Relaxed structures: RhMoO5

In RhMoO5, a fraction x of the Mo atoms was replaced by W. Every composition used one cell of 14 atoms with 2 of these sites, and the atoms and the lattice relaxed.

RhMoO5 (Pmma), spin-polarized, unstable to distortion according to a learned potential, relaxed in r2SCAN:
{"group": "Pmma", "cell": {"a": 6.889, "b": 3.749, "c": 6.138}, "sites": [["Mo", "2f", 0.25, 0.5, 0.5375], ["O", "2a", 0, 0, 0], ["O", "2e", 0.25, 0, 0.5495], ["O", "2f", 0.25, 0.5, 0.854], ["O", "4j", 0.0531, 0.5, 0.3213], ["Rh", "2b", 0, 0.5, 0]]}

RhMoO5 (Pmma), spin-polarized, unstable to distortion according to a learned potential, relaxed in PBEsol:
{"group": "Pmma", "cell": {"a": 6.825, "b": 3.736, "c": 6.151}, "sites": [["Mo", "2f", 0.25, 0.5, 0.5427], ["O", "2a", 0, 0, 0], ["O", "2e", 0.25, 0, 0.5491], ["O", "2f", 0.25, 0.5, 0.857], ["O", "4j", 0.0477, 0.5, 0.3221], ["Rh", "2b", 0, 0.5, 0]]}

Rh2MoWO10 (Pmm2), spin-polarized, relaxed in PBEsol (doubtful):
{"group": "Pmm2", "cell": {"a": 3.743, "b": 6.815, "c": 6.167}, "sites": [["Mo", "1d", 0.5, 0.5, 0.4549], ["O", "1a", 0, 0, 0.55], ["O", "1b", 0, 0.5, 0.4537], ["O", "1c", 0.5, 0, 0.8586], ["O", "1d", 0.5, 0.5, 0.1443], ["O", "2g", 0, 0.2517, 0.9987], ["O", "2h", 0.5, 0.2009, 0.3218], ["O", "2h", 0.5, 0.2934, 0.6763], ["Rh", "2h", 0.5, 0.2499, 0.0003], ["W", "1c", 0.5, 0, 0.5443]]}

RhWO5 (Pmma), spin-polarized, relaxed in PBEsol (doubtful):
{"group": "Pmma", "cell": {"a": 6.801, "b": 3.753, "c": 6.181}, "sites": [["O", "2a", 0, 0, 0], ["O", "2e", 0.25, 0, 0.5465], ["O", "2f", 0.25, 0.5, 0.8565], ["O", "4j", 0.0457, 0.5, 0.3235], ["Rh", "2b", 0, 0.5, 0], ["W", "2f", 0.25, 0.5, 0.5457]]}
